Computed properties of RbK2Cu3As2 (R-3m)

The starting structure is a calculated one from the Open Quantum Materials Database.

The geometry is from HSE06 (our DFT code, 420 eV cutoff) under symmetry constraints. Single-point runs followed with mBJ (VASP). Values from r2SCAN (our DFT code) and the machine-learned potential PET-MAD-S 1.6 follow a separate relaxation.

Computing times, on virtual CPUs of a shared AMD EPYC server
Method | k-points | One run
HSE06 (our DFT code) | 4×4×4 | 66 s on 2 CPUs
r2SCAN (our DFT code) | 6×6×6 | 58 s on 1 CPU
mBJ (VASP) | 6×6×6 | not given
TASK (GPAW) | 6×6×6 | not given
DD-PBE0+SOC (our DFT code) | 3×3×3 | 2.1 min on 4 CPUs
PET-MAD-S 1.6 | n/a | under 1 s on 1 CPU
One run is the wall time to compute the 8-atom cell from scratch, at fixed geometry with those k-points, plus any analysis of its bands, orbitals and charges, which differs between methods. One run of DD-PBE0+SOC (our DFT code) leaves out the run for its permittivity. Semilocal runs correct the energies, forces and stresses of HSE06 (our DFT code) for a coarse k-mesh, and a single run's time leaves them out.

{"space_group": "R-3m (No. 166, hexagonal axes)", "abc_angstrom": [5.888, 5.888, 20.752], "angles": [90, 90, 120], "sites": [["K", "6c", 0, 0, 0.4098], ["Cu", "9d", 0, 0.5, 0.5], ["As", "6c", 0, 0, 0.2451], ["Rb", "3a", 0, 0, 0]]}

At 0 K, PBEsol in our DFT code finds no imaginary vibration at the zone centre.

Band gap (eV): HSE06 gives 2.03, r2SCAN gives 1.42, mBJ gives 1.70
Formation energy (eV/atom): HSE06 gives −0.412, r2SCAN gives −0.401, PET-MAD-S 1.6 gives −0.403
Volume per atom (Å³): HSE06 gives 25.96, r2SCAN gives 25.04, PET-MAD-S 1.6 gives 25.08
Bulk modulus (GPa): HSE06 gives 24, r2SCAN gives 27, PET-MAD-S 1.6 gives 28
Harmonic-mean hole mass (m_e): r2SCAN gives 0.83
Shear modulus (GPa): HSE06 gives 12, r2SCAN gives 14, PET-MAD-S 1.6 gives 14
Debye temperature from elasticity (K): HSE06 gives 197, r2SCAN gives 208, PET-MAD-S 1.6 gives 210

In HSE06 the gap is direct. PBEsol in our DFT code disagrees on the formation energy, giving −0.272 eV/atom.